Relaxed structures: Cd3O2S

Films of Cd3O2S with (010) faces were cut to different thicknesses. Each has the bulk's composition, and bare surfaces. Indices refer to the conventional cell of the ordered crystal (Cc). The in-plane lattice was held at the bulk's, and all atoms relaxed.

The (010) surface of Cd3O2S (Cc), 5.7 Å film, relaxed in HSE06:
12
Lattice="6.4551 0.0035 0 -2.0812 6.1531 0 0 0 16.843" pbc="T T F"
S 4.377 3.612 5.934
Cd 2.309 2.778 6.878
Cd -1.97 5.836 6.877
O 1.859 0.769 7.271
Cd 5.452 2.826 8.243
O 5.286 0.626 8.42
O 1.017 3.701 8.423
Cd 1.184 5.901 8.6
O 4.046 3.848 9.572
Cd 2.298 2.761 9.966
Cd -1.959 5.853 9.965
S 2.19 0.533 10.909

The (010) surface of Cd3O2S (Cc), 5.7 Å film, relaxed in PBEsol:
12
Lattice="6.4161 -0.0013 0 -2.0732 6.1132 0 0 0 16.843" pbc="T T F"
S 4.349 3.585 5.871
Cd 2.351 2.769 6.933
Cd 4.462 5.739 6.933
O 1.787 0.806 7.445
Cd 5.428 2.794 8.155
O 5.236 0.63 8.421
O 0.991 3.687 8.422
Cd 1.184 5.851 8.688
O 3.958 3.862 9.398
Cd 2.29 2.683 9.91
Cd -1.893 5.826 9.91
S 2.177 0.529 10.972

The (010) surface of Cd3O2S (Cc), 5.7 Å film, relaxed in r2SCAN:
12
Lattice="6.4496 -0.0018 0 -2.0844 6.1478 0 0 0 16.843" pbc="T T F"
S 4.375 3.602 5.868
Cd 2.348 2.782 6.914
Cd 4.482 5.786 6.916
O 1.802 0.807 7.427
Cd 5.461 2.805 8.181
O 5.268 0.63 8.421
O 1.001 3.705 8.422
Cd 1.194 5.88 8.662
O 3.985 3.88 9.416
Cd 2.299 2.713 9.927
Cd -1.919 5.857 9.929
S 2.193 0.529 10.975

The (010) surface of Cd3O2S (Cc), 11.3 Å film, relaxed in HSE06:
24
Lattice="6.4551 0.0035 0 -2.0812 6.1531 0 0 0 22.4989" pbc="T T F"
S 4.396 3.532 6.243
O 2.038 0.64 6.672
Cd -1.901 5.884 6.8
Cd 2.24 2.68 7.014
Cd 1.238 5.854 8.121
O 5.334 0.59 8.318
Cd 5.412 2.829 8.486
O 1.044 3.68 8.515
Cd 4.19 5.896 10.118
S 2.159 0.623 10.215
O 4.279 3.695 10.232
Cd 2.116 3.143 10.412
Cd 5.343 3.145 12.087
S 5.387 0.625 12.284
O 1.052 3.694 12.267
Cd 0.962 5.895 12.381
Cd 2.185 2.827 14.013
O 4.271 3.681 13.984
O 2.106 0.588 14.181
Cd 4.466 5.855 14.377
Cd 5.468 2.682 15.485
Cd 1.327 5.886 15.699
O 5.265 0.642 15.827
S 1.169 3.531 16.256

The (010) surface of Cd3O2S (Cc), 11.3 Å film, relaxed in PBEsol:
24
Lattice="6.4161 -0.0013 0 -2.0732 6.1132 0 0 0 22.4989" pbc="T T F"
S 4.359 3.491 6.261
O 2.052 0.622 6.645
Cd -1.863 5.812 6.882
Cd 2.239 2.646 7.101
Cd 1.231 5.813 8.131
O 5.3 0.593 8.343
Cd 5.36 2.816 8.489
O 1.016 3.661 8.552
Cd 4.15 5.872 10.146
S 2.144 0.63 10.201
O 4.24 3.677 10.228
Cd 2.094 3.129 10.435
Cd 5.302 3.129 12.064
S 5.352 0.629 12.298
O 1.032 3.677 12.27
Cd 0.942 5.873 12.353
O 4.224 3.661 13.947
Cd 2.152 2.817 14.01
O 2.092 0.593 14.156
Cd 4.439 5.812 14.368
Cd 5.447 2.645 15.398
Cd 1.345 5.811 15.617
O 5.26 0.621 15.854
S 1.151 3.491 16.238

The (010) surface of Cd3O2S (Cc), 11.3 Å film, relaxed in r2SCAN:
24
Lattice="6.4496 -0.0018 0 -2.0844 6.1478 0 0 0 22.4989" pbc="T T F"
S 4.389 3.51 6.243
O 2.051 0.626 6.639
Cd -1.893 5.862 6.827
Cd 2.238 2.662 7.057
Cd 1.24 5.838 8.1
O 5.328 0.591 8.322
Cd 5.398 2.822 8.492
O 1.028 3.679 8.534
Cd 4.173 5.9 10.127
S 2.163 0.632 10.196
O 4.265 3.698 10.225
Cd 2.106 3.156 10.427
Cd 5.331 3.156 12.072
S 5.388 0.631 12.303
O 1.04 3.699 12.274
Cd 0.948 5.901 12.372
Cd 2.173 2.823 14.007
O 4.252 3.678 13.965
O 2.103 0.592 14.177
Cd 4.465 5.837 14.399
Cd 5.463 2.661 15.442
Cd 1.332 5.861 15.672
O 5.276 0.625 15.859
S 1.164 3.511 16.256

The (010) surface of Cd3O2S (Cc), 17.0 Å film, relaxed in HSE06:
36
Lattice="6.4551 0.0035 0 -2.0812 6.1531 0 0 0 28.1547" pbc="T T F"
S 4.432 3.54 6.197
O 2.041 0.642 6.706
Cd -1.896 5.878 6.822
Cd 2.27 2.694 6.938
Cd 1.235 5.868 8.168
O 5.346 0.584 8.343
Cd 5.438 2.825 8.446
O 1.065 3.673 8.448
Cd 4.203 5.889 10.148
O 4.302 3.684 10.188
S 2.182 0.581 10.296
Cd 2.148 3.109 10.313
Cd 5.367 3.121 12.049
O 1.065 3.659 12.147
S 5.365 0.607 12.318
Cd 0.966 5.818 12.501
Cd 2.237 2.748 13.791
O 4.281 3.653 13.91
O 2.094 0.575 14.245
Cd 4.424 5.826 14.364
Cd 5.234 2.743 15.654
S 1.097 3.682 15.837
O 5.333 0.585 16.007
Cd 3.18 0.043 16.106
Cd 6.416 0.034 17.842
S 4.369 3.659 17.858
O 2.115 0.605 17.967
Cd 2.016 2.81 18.007
O 5.333 0.598 19.707
Cd 1.17 5.899 19.708
O 1.078 3.659 19.812
Cd 5.503 2.793 19.986
Cd 4.457 5.772 21.216
Cd 2.372 2.803 21.333
O 4.228 3.721 21.449
S 2.245 0.462 21.957

The (010) surface of Cd3O2S (Cc), 17.0 Å film, relaxed in PBEsol:
36
Lattice="6.4161 -0.0013 0 -2.0732 6.1132 0 0 0 28.1547" pbc="T T F"
S 4.404 3.498 6.227
O 2.053 0.618 6.707
Cd -1.864 5.802 6.923
Cd 2.279 2.659 7.034
Cd 1.222 5.828 8.212
O 5.31 0.584 8.389
Cd 5.391 2.809 8.465
O 1.043 3.649 8.494
O 4.271 3.663 10.2
Cd 4.167 5.861 10.194
S 2.169 0.578 10.321
Cd 2.134 3.088 10.342
Cd 5.329 3.102 12.047
O 1.051 3.641 12.159
S 5.325 0.611 12.342
Cd 0.946 5.789 12.516
Cd 2.216 2.729 13.788
O 4.243 3.633 13.898
O 2.072 0.577 14.257
Cd 4.388 5.785 14.367
Cd 5.191 2.732 15.639
S 1.081 3.669 15.813
O 5.295 0.583 15.996
Cd 3.157 0.046 16.107
Cd 6.378 0.03 17.812
S 4.341 3.634 17.834
O 2.099 0.607 17.954
Cd 1.995 2.805 17.961
O 5.288 0.592 19.66
Cd 1.146 5.866 19.69
O 1.065 3.641 19.766
Cd 5.467 2.771 19.943
Cd 4.451 5.715 21.121
Cd 2.381 2.745 21.231
O 4.224 3.673 21.448
S 2.233 0.442 21.928

The (010) surface of Cd3O2S (Cc), 17.0 Å film, relaxed in r2SCAN:
36
Lattice="6.4496 -0.0018 0 -2.0844 6.1478 0 0 0 28.1547" pbc="T T F"
S 4.433 3.52 6.19
O 2.048 0.629 6.692
Cd -1.894 5.854 6.859
Cd 2.277 2.683 6.969
Cd 1.228 5.858 8.171
O 5.336 0.585 8.358
Cd 5.429 2.817 8.448
O 1.053 3.669 8.459
O 4.293 3.685 10.177
Cd 4.185 5.892 10.167
S 2.186 0.579 10.308
Cd 2.145 3.113 10.314
Cd 5.358 3.128 12.032
O 1.059 3.656 12.143
S 5.361 0.614 12.344
Cd 0.956 5.806 12.525
Cd 2.234 2.73 13.767
O 4.268 3.648 13.892
O 2.085 0.575 14.263
Cd 4.417 5.803 14.387
Cd 5.223 2.731 15.629
S 1.094 3.689 15.81
O 5.326 0.581 16.012
Cd 3.175 0.055 16.123
Cd 6.412 0.038 17.84
S 4.369 3.652 17.847
O 2.11 0.612 17.978
Cd 2.002 2.819 17.987
O 5.32 0.594 19.696
Cd 1.162 5.892 19.706
O 1.069 3.659 19.797
Cd 5.495 2.783 19.984
Cd 4.459 5.756 21.186
Cd 2.373 2.779 21.296
O 4.231 3.702 21.463
S 2.251 0.446 21.965
